Relaxed structures: FePt3

In FePt3, every Fe atom was replaced by Al, Ti, Cr or Ni. Each began in the structure of FePt3, and the atoms and the lattice relaxed within its symmetry.

FePt3 (Pm-3m), spin-polarized, not the ground state, relaxed in optB88-vdW (SIESTA):
{"group": "Pm-3m", "cell": {"a": 3.921}, "sites": [["Fe", "1a", 0, 0, 0], ["Pt", "3c", 0, 0.5, 0.5]]}

AlPt3 (Pm-3m), unstable to distortion according to a learned potential, relaxed in LDA (our DFT code):
{"group": "Pm-3m", "cell": {"a": 3.849}, "sites": [["Al", "1a", 0, 0, 0], ["Pt", "3c", 0, 0.5, 0.5]]}

CrPt3 (Pm-3m), spin-polarized, relaxed in optB88-vdW (SIESTA):
{"group": "Pm-3m", "cell": {"a": 3.92}, "sites": [["Cr", "1a", 0, 0, 0], ["Pt", "3c", 0, 0.5, 0.5]]}

AlPt3 (Pm-3m), held on the lattice of FePt3, relaxed in PBEsol (VASP):
{"group": "Pm-3m", "cell": {"a": 3.855}, "sites": [["Al", "1a", 0, 0, 0], ["Pt", "3c", 0, 0.5, 0.5]]}

AlPt3 (Pm-3m), held on the lattice of FePt3, relaxed in LDA (our DFT code):
{"group": "Pm-3m", "cell": {"a": 3.826}, "sites": [["Al", "1a", 0, 0, 0], ["Pt", "3c", 0, 0.5, 0.5]]}

AlPt3 (Pm-3m), held on the lattice of FePt3, relaxed in r2SCAN (our DFT code):
{"group": "Pm-3m", "cell": {"a": 3.89}, "sites": [["Al", "1a", 0, 0, 0], ["Pt", "3c", 0, 0.5, 0.5]]}

AlPt3 (Pm-3m), held on the lattice of FePt3, relaxed in optB88-vdW (SIESTA):
{"group": "Pm-3m", "cell": {"a": 3.92}, "sites": [["Al", "1a", 0, 0, 0], ["Pt", "3c", 0, 0.5, 0.5]]}
